Relaxed structures: CdHgS2

In CdHgS2, every Cd atom was replaced by Mn or Pb. Each began in the structure of CdHgS2, and the atoms and the lattice relaxed within its symmetry.

CdHgS2 (Pmc21), relaxed in HSE03:
{"group": "Pmc2_1", "cell": {"a": 4.187, "b": 7.237, "c": 6.816}, "sites": [["Cd", "2b", 0.5, 0.1677, 0.9997], ["Hg", "2a", 0, 0.3328, 0.4997], ["S", "2a", 0, 0.3322, 0.1221], ["S", "2b", 0.5, 0.1649, 0.6246]]}

MnHgS2 (Pmc21), spin-polarized, not the ground state, relaxed in PBEsol:
{"group": "Pmc2_1", "cell": {"a": 4.032, "b": 6.926, "c": 6.581}, "sites": [["Hg", "2a", 0, 0.3285, 0.4946], ["Mn", "2b", 0.5, 0.1651, 0.0022], ["S", "2a", 0, 0.3199, 0.1087], ["S", "2b", 0.5, 0.1514, 0.6405]]}

MnHgS2 (Pmc21), spin-polarized, not the ground state, relaxed in r2SCAN+rVV10:
{"group": "Pmc2_1", "cell": {"a": 4.063, "b": 6.992, "c": 6.64}, "sites": [["Hg", "2a", 0, 0.3286, 0.4951], ["Mn", "2b", 0.5, 0.1662, 0.0015], ["S", "2a", 0, 0.3225, 0.1109], ["S", "2b", 0.5, 0.1528, 0.6384]]}

MnHgS2 (Pmc21), spin-polarized, not the ground state, relaxed in HSE03:
{"group": "Pmc2_1", "cell": {"a": 4.112, "b": 7.066, "c": 6.682}, "sites": [["Hg", "2a", 0, 0.3294, 0.4976], ["Mn", "2b", 0.5, 0.1672, 0.0009], ["S", "2a", 0, 0.3243, 0.1132], ["S", "2b", 0.5, 0.1552, 0.6343]]}

MnHgS2 (Pmc21), spin-polarized, not the ground state, relaxed in HSE06:
{"group": "Pmc2_1", "cell": {"a": 4.109, "b": 7.061, "c": 6.677}, "sites": [["Hg", "2a", 0, 0.3294, 0.4976], ["Mn", "2b", 0.5, 0.1673, 0.0009], ["S", "2a", 0, 0.3245, 0.1134], ["S", "2b", 0.5, 0.1554, 0.6341]]}

PbHgS2 (Pmc21), unstable to distortion according to a learned potential, relaxed in PBEsol:
{"group": "Pmc2_1", "cell": {"a": 4.174, "b": 8.735, "c": 6.296}, "sites": [["Hg", "2a", 0, 0.3426, 0.5111], ["Pb", "2b", 0.5, 0.1773, 0.0348], ["S", "2a", 0, 0.3728, 0.0982], ["S", "2b", 0.5, 0.1921, 0.6019]]}

PbHgS2 (Pmc21), unstable to distortion according to a learned potential, relaxed in r2SCAN+rVV10:
{"group": "Pmc2_1", "cell": {"a": 4.127, "b": 8.914, "c": 6.285}, "sites": [["Hg", "2a", 0, 0.348, 0.5156], ["Pb", "2b", 0.5, 0.1768, 0.035], ["S", "2a", 0, 0.372, 0.0941], ["S", "2b", 0.5, 0.1933, 0.6014]]}

PbHgS2 (Pmc21), unstable to distortion according to a learned potential, relaxed in HSE03:
{"group": "Pmc2_1", "cell": {"a": 4.195, "b": 8.941, "c": 6.473}, "sites": [["Hg", "2a", 0, 0.3491, 0.5099], ["Pb", "2b", 0.5, 0.1823, 0.025], ["S", "2a", 0, 0.3702, 0.103], ["S", "2b", 0.5, 0.2056, 0.6081]]}

PbHgS2 (Pmc21), unstable to distortion according to a learned potential, relaxed in HSE06:
{"group": "Pmc2_1", "cell": {"a": 4.186, "b": 8.96, "c": 6.464}, "sites": [["Hg", "2a", 0, 0.3496, 0.5099], ["Pb", "2b", 0.5, 0.1829, 0.025], ["S", "2a", 0, 0.3704, 0.1028], ["S", "2b", 0.5, 0.2067, 0.6083]]}

PbHgS2 (Pmc21), held on the lattice of CdHgS2, relaxed in r2SCAN:
{"group": "Pmc2_1", "cell": {"a": 4.183, "b": 7.225, "c": 6.808}, "sites": [["Hg", "2a", 0, 0.1797, 0.4627], ["Pb", "2b", 0.5, 0.3186, 0.9562], ["S", "2a", 0, 0.4255, 0.2121], ["S", "2b", 0.5, 0.0495, 0.615]]}

PbHgS2 (Pmc21), held on the lattice of CdHgS2, relaxed in PBEsol:
{"group": "Pmc2_1", "cell": {"a": 4.145, "b": 7.158, "c": 6.748}, "sites": [["Hg", "2a", 0, 0.1844, 0.4645], ["Pb", "2b", 0.5, 0.3222, 0.9509], ["S", "2a", 0, 0.4341, 0.2145], ["S", "2b", 0.5, 0.051, 0.6161]]}

PbHgS2 (Pmc21), held on the lattice of CdHgS2, relaxed in r2SCAN+rVV10:
{"group": "Pmc2_1", "cell": {"a": 4.161, "b": 7.184, "c": 6.777}, "sites": [["Hg", "2a", 0, 0.1793, 0.4626], ["Pb", "2b", 0.5, 0.3212, 0.9528], ["S", "2a", 0, 0.4283, 0.2131], ["S", "2b", 0.5, 0.0481, 0.6175]]}

PbHgS2 (Pmc21), held on the lattice of CdHgS2, relaxed in HSE03:
{"group": "Pmc2_1", "cell": {"a": 4.187, "b": 7.237, "c": 6.816}, "sites": [["Hg", "2a", 0, 0.1818, 0.4638], ["Pb", "2b", 0.5, 0.3166, 0.9588], ["S", "2a", 0, 0.4246, 0.2118], ["S", "2b", 0.5, 0.0517, 0.6116]]}

PbHgS2 (Pmc21), held on the lattice of CdHgS2, relaxed in HSE06:
{"group": "Pmc2_1", "cell": {"a": 4.183, "b": 7.23, "c": 6.809}, "sites": [["Hg", "2a", 0, 0.1814, 0.4638], ["Pb", "2b", 0.5, 0.3166, 0.9589], ["S", "2a", 0, 0.424, 0.2118], ["S", "2b", 0.5, 0.0515, 0.6115]]}
